Relaxed structures: Ag3Al

In Ag3Al, every Ag atom was replaced by Pd, La or Au. Each began in the structure of Ag3Al, and the atoms and the lattice relaxed within its symmetry.

Ag3Al (P63/mmc), relaxed in r2SCAN (our DFT code):
{"group": "P6_3/mmc", "cell": {"a": 5.755, "c": 4.643}, "sites": [["Ag", "6h", 0.1689, 0.3378, 0.25], ["Al", "2d", "1/3", "2/3", 0.75]]}

Ag3Al (P63/mmc), relaxed in PBEsol (our DFT code):
{"group": "P6_3/mmc", "cell": {"a": 5.699, "c": 4.611}, "sites": [["Ag", "6h", 0.1687, 0.3373, 0.25], ["Al", "2d", "1/3", "2/3", 0.75]]}

Ag3Al (P63/mmc), relaxed in MS0 (VASP):
{"group": "P6_3/mmc", "cell": {"a": 5.702, "c": 4.624}, "sites": [["Ag", "6h", 0.1689, 0.3378, 0.25], ["Al", "2d", "1/3", "2/3", 0.75]]}

Ag3Al (P63/mmc), relaxed in HSE06 (our DFT code):
{"group": "P6_3/mmc", "cell": {"a": 5.808, "c": 4.65}, "sites": [["Ag", "6h", 0.1691, 0.3382, 0.25], ["Al", "2d", "1/3", "2/3", 0.75]]}

Pd3Al (P63/mmc), unstable to distortion according to a learned potential, relaxed in MS0 (VASP):
{"group": "P6_3/mmc", "cell": {"a": 5.488, "c": 4.37}, "sites": [["Al", "2d", "1/3", "2/3", 0.75], ["Pd", "6h", 0.1684, 0.3368, 0.25]]}

La3Al (P63/mmc), relaxed in MS0 (VASP):
{"group": "P6_3/mmc", "cell": {"a": 7.192, "c": 5.404}, "sites": [["Al", "2d", "1/3", "2/3", 0.75], ["La", "6h", 0.1826, 0.3653, 0.25]]}

La3Al (P63/mmc), relaxed in HSE06 (our DFT code):
{"group": "P6_3/mmc", "cell": {"a": 7.261, "c": 5.479}, "sites": [["Al", "2d", "1/3", "2/3", 0.75], ["La", "6h", 0.1821, 0.3642, 0.25]]}

Au3Al (P63/mmc), unstable to distortion according to a learned potential, relaxed in r2SCAN (our DFT code):
{"group": "P6_3/mmc", "cell": {"a": 5.797, "c": 4.605}, "sites": [["Al", "2d", "1/3", "2/3", 0.75], ["Au", "6h", 0.1707, 0.3414, 0.25]]}

Au3Al (P63/mmc), unstable to distortion according to a learned potential, relaxed in PBEsol (our DFT code):
{"group": "P6_3/mmc", "cell": {"a": 5.746, "c": 4.596}, "sites": [["Al", "2d", "1/3", "2/3", 0.75], ["Au", "6h", 0.1701, 0.3402, 0.25]]}

Au3Al (P63/mmc), unstable to distortion according to a learned potential, relaxed in MS0 (VASP):
{"group": "P6_3/mmc", "cell": {"a": 5.702, "c": 4.589}, "sites": [["Al", "2d", "1/3", "2/3", 0.75], ["Au", "6h", 0.1701, 0.3403, 0.25]]}

Au3Al (P63/mmc), unstable to distortion according to a learned potential, relaxed in HSE06 (our DFT code):
{"group": "P6_3/mmc", "cell": {"a": 5.779, "c": 4.641}, "sites": [["Al", "2d", "1/3", "2/3", 0.75], ["Au", "6h", 0.1703, 0.3406, 0.25]]}

Pd3Al (P63/mmc), held on the lattice of Ag3Al, relaxed in r2SCAN (our DFT code):
{"group": "P6_3/mmc", "cell": {"a": 5.755, "c": 4.643}, "sites": [["Al", "2d", "1/3", "2/3", 0.75], ["Pd", "6h", 0.1693, 0.3386, 0.25]]}

Pd3Al (P63/mmc), held on the lattice of Ag3Al, relaxed in PBEsol (our DFT code):
{"group": "P6_3/mmc", "cell": {"a": 5.699, "c": 4.61}, "sites": [["Al", "2d", "1/3", "2/3", 0.75], ["Pd", "6h", 0.1683, 0.3366, 0.25]]}

Pd3Al (P63/mmc), held on the lattice of Ag3Al, relaxed in MS0 (VASP):
{"group": "P6_3/mmc", "cell": {"a": 5.702, "c": 4.624}, "sites": [["Al", "2d", "1/3", "2/3", 0.75], ["Pd", "6h", 0.1685, 0.3369, 0.25]]}

Pd3Al (P63/mmc), held on the lattice of Ag3Al, relaxed in HSE06 (our DFT code):
{"group": "P6_3/mmc", "cell": {"a": 5.809, "c": 4.649}, "sites": [["Al", "2d", "1/3", "2/3", 0.75], ["Pd", "6h", 0.1702, 0.3404, 0.25]]}
